Computed properties of Ba2Cu2Cd2O5 (C2/m)

This crystal was built from Ba2Cu2Cd2S5 (C2/m) by replacing S by O.

HSE06: hybrid DFT, gave the structure
r2SCAN: meta-GGA DFT, relaxed for itself
SevenNet-0: machine-learned potential, relaxed for itself

Computing times, on virtual CPUs of a shared AMD EPYC server
Method | k-points | One run
HSE06 | 4×4×2 | 75 s on 1 CPU
r2SCAN | 8×8×4 | 2 min on 1 CPU
r2SCAN+D3(BJ)-ATM | 8×8×4 | 77 s on 1 CPU
SevenNet-0 | n/a | under 1 s on 1 CPU
One run is the wall time to compute the 11-atom cell from scratch, at fixed geometry with those k-points, plus any analysis of its bands, orbitals and charges, which differs between methods. Semilocal runs correct the energies, forces and stresses of HSE06 for a coarse k-mesh, and a single run's time leaves them out.

The HSE06 k-mesh is coarse, which can put its gap about 0.05 eV off.

data_Ba2Cu2Cd2O5
_symmetry_space_group_name_H-M 'C2/m'
_symmetry_Int_Tables_number 12
_cell_length_a 12.875
_cell_length_b 3.627
_cell_length_c 7.883
_cell_angle_alpha 90
_cell_angle_beta 112.54
_cell_angle_gamma 90
loop_
_atom_site_label
_atom_site_fract_x
_atom_site_fract_y
_atom_site_fract_z
O1 0 0 0
O2 0.1252 0 0.4499
O3 0.3358 0 0.1776
Cu1 0.3883 0 0.4874
Cd1 0.0513 0 0.7582
Ba1 0.6744 0 0.1739

At 0 K, PBEsol in a DFT program finds no imaginary vibration at the zone centre.

Band gap (eV): HSE06 gives 1.72, r2SCAN gives 0.76
Formation energy (eV/atom): HSE06 gives −1.401, r2SCAN gives −1.559, SevenNet-0 gives −1.392
Volume per atom (Å³): HSE06 gives 15.45, r2SCAN gives 15.33, SevenNet-0 gives 16.03
Bulk modulus (GPa): HSE06 gives 76, r2SCAN gives 86, SevenNet-0 gives 78
Harmonic-mean electron mass (m_e): r2SCAN gives 0.550
Harmonic-mean hole mass (m_e): r2SCAN gives 2.24

PBEsol in a DFT program disagrees on the harmonic-mean hole mass, giving 3.07 m_e.